Computed properties of WMoCSi (Pmm2)

The starting structure is that of WMoC2 (Pmm2), with 1/2 of the C replaced by Si in one ordered arrangement.

The geometry is from PBE (Quantum ESPRESSO, 50 Ry cutoff) under symmetry constraints. Values from the machine-learned potential PET-OMAD-S and LDA (GPAW) follow a separate relaxation.

Computing times, on virtual CPUs of a shared server
Method | k-points | One run
PBE (Quantum ESPRESSO) | 13×12×7 | not given
LDA (GPAW) | 13×12×7 | 94 s on 2 CPUs
MS2 (GPAW) | 13×12×7 | 90 s on 6 CPUs
PET-OMAD-S | n/a | under 1 s on 1 CPU
One run is the wall time to compute the 4-atom cell from scratch, at fixed geometry with those k-points, plus any analysis of its bands, orbitals and charges, which differs between methods.

The density of states is a broadened average over interpolated bands, and can be 20% or more from the value at the Fermi level itself. The formation energy's elemental references include diamond-cubic C. The Fermi velocity is from interpolated bands, which at times puts it 10 to 20% too low.

The crystal is orthorhombic (Pmm2). Its primitive cell in POSCAR format:
WMoCSi
1.0
0 0 2.9428
-3.0598 0 0
0 -5.7725 0
C Si Mo W
1 1 1 1
Direct
0 0.5 0.5018
0 0 0.9882
0.5 0.5 0.2159
0.5 0 0.6274

Formation energy (eV/atom): PBE gives 0.021, PET-OMAD-S gives −0.074, LDA gives −0.027
Volume per atom (Å³): PBE gives 12.99, PET-OMAD-S gives 12.70, LDA gives 12.45
Bulk modulus (GPa): PBE gives 249, PET-OMAD-S gives 249
Density of states at E_F (states/eV per atom): PBE gives 0.48, LDA gives 0.46
Shear modulus (GPa): PBE gives 111, PET-OMAD-S gives 83
Debye temperature from elasticity (K): PBE gives 467, PET-OMAD-S gives 405
Highest phonon at Γ (cm⁻¹): PBE gives 553, PET-OMAD-S gives 575
Mean Fermi velocity (10⁵ m/s): PBE gives 3.8, LDA gives 4.1

It has no band gap in PBE, and the states at the Fermi level are mainly Mo d and W d.

At 0 K, PBE finds no imaginary vibration at the zone centre. In PBE it is unstable against its elements.